Crystal record: LiMgLa2Ru2Si4 (C222)

This crystal was built from MgLaRhSi2 (I-4m2) by replacing 50% of the Mg by Li in an ordered pattern, then replacing Rh by Ru.

How was it computed?
Structure relaxed by r2SCAN in our DFT code. Also run on that structure: the hybrid HSE06 (our DFT code). Relaxed separately: PBEsol (our DFT code) and the machine-learned potential PET-OMat-S.

Computing times, on virtual CPUs of a shared AMD EPYC server
Method | k-points | One run
r2SCAN (our DFT code) | 7×6×7 | 99 s on 1 CPU
r2SCAN (VASP) | 7×6×7 | not given
PBEsol (our DFT code) | 7×6×7 | 81 s on 1 CPU
r2SCAN+rVV10 (our DFT code) | 7×6×7 | 72 s on 1 CPU
HSEsol (our DFT code) | 7×6×7 | 77 s on 8 CPUs
HSE06 (our DFT code) | 7×6×7 | 75 s on 8 CPUs
PET-OMat-S | n/a | under 1 s on 1 CPU
One run is the wall time to compute the 10-atom cell from scratch, at fixed geometry with those k-points, plus any analysis of its bands, orbitals and charges, which differs between methods.

HSE06 tends to make a metal's bands too wide and its moments too large, so a GGA is often nearer to measurement. The density of states is a broadened average over interpolated bands, and can be 20% or more from the value at the Fermi level itself.

Where are the atoms?
The crystal is orthorhombic (C222). Its primitive cell in POSCAR format:
LiMgLa2Ru2Si4
1.0
4.206 4.206 0
-4.2044 4.2044 0
-2.103 -2.103 5.2104
Li Mg Si Ru La
1 1 4 2 2
Direct
0 0.25 0.5
0.5 0.75 0.5
0.8848 0.492 0.755
0.3703 0.008 0.755
0.6297 0.008 0.245
0.1152 0.492 0.245
0.5 0.25 0.5
0 0.75 0.5
0 0.003 0
0.5 0.497 0

What is known of its stability?
At 0 K, PET-OMat-S finds no imaginary vibration in a supercell of 80 atoms.

What does the calculation predict?
Formation energy (eV/atom): r2SCAN gives −0.577, PBEsol gives −0.560, PET-OMat-S gives −0.545
Volume per atom (Å³): r2SCAN gives 18.43, PBEsol gives 17.92, PET-OMat-S gives 18.48
Bulk modulus (GPa): PET-OMat-S gives 95
Density of states at E_F (states/eV per atom): r2SCAN gives 0.69, HSE06 gives 0.54, PBEsol gives 0.75

It has no band gap in r2SCAN. It has none in HSEsol or HSE06 either.